Crystal record: In2BAlAs4 (R3m)

In2BAlAs4 was built from In2GaAlP4 (R3m; itself made from InP by substitution) by replacing P by As, then replacing Ga by B.

We optimised the atoms and lattice with plane-wave r2SCAN in our DFT code, keeping the symmetry. For comparison we relaxed it with PBEsol (our DFT code) and the machine-learned potential PET-OMAD-S.

Computing times, on virtual CPUs of a shared AMD EPYC server
Method | k-points | One run
r2SCAN (our DFT code) | 10×10×10 | 3.4 min on 1 CPU
PBEsol (our DFT code) | 10×10×10 | 2.4 min on 1 CPU
r2SCAN+D3(BJ)-ATM (our DFT code) | 10×10×10 | 3.5 min on 4 CPUs
TASK (VASP) | 10×10×10 | not given
HSE06 (our DFT code) | 10×10×10 | 93 s on 16 CPUs
PET-OMAD-S | n/a | under 1 s on 1 CPU
One run is the wall time to compute the 8-atom cell from scratch, at fixed geometry with those k-points, plus any analysis of its bands, orbitals and charges, which differs between methods.

The density of states is a broadened average over interpolated bands, and can be 20% or more from the value at the Fermi level itself.

Property | Method and value
Formation energy (eV/atom) | r2SCAN gives −0.131, PBEsol gives 0.024, PET-OMAD-S gives 0.020
Volume per atom (Å³) | r2SCAN gives 23.37, PBEsol gives 23.09, PET-OMAD-S gives 23.10
Bulk modulus (GPa) | PET-OMAD-S gives 66
Density of states at E_F (states/eV per atom) | r2SCAN gives 0.03, PBEsol gives 0.05
Highest phonon at Γ (cm⁻¹) | r2SCAN gives 627, PBEsol gives 608, PET-OMAD-S gives 602

It has no band gap in r2SCAN, and the states at the Fermi level are mainly As p. It has none in HSE06 either.

At 0 K, r2SCAN finds no imaginary vibration at the zone centre.

The crystal is trigonal (R3m). Its primitive cell in extended XYZ format, in Å:
8
Lattice="2.0127 3.4861 0 -2.0127 3.4861 0 0 -2.3241 13.3251" pbc="T T T"
Al 0 2.324 6.677
As 0 4.648 11.182
As 0 0 7.488
As 0 2.324 4.249
As 0 4.648 0.533
B 0 4.648 13.231
In 0 0 10.107
In 0 4.648 3.165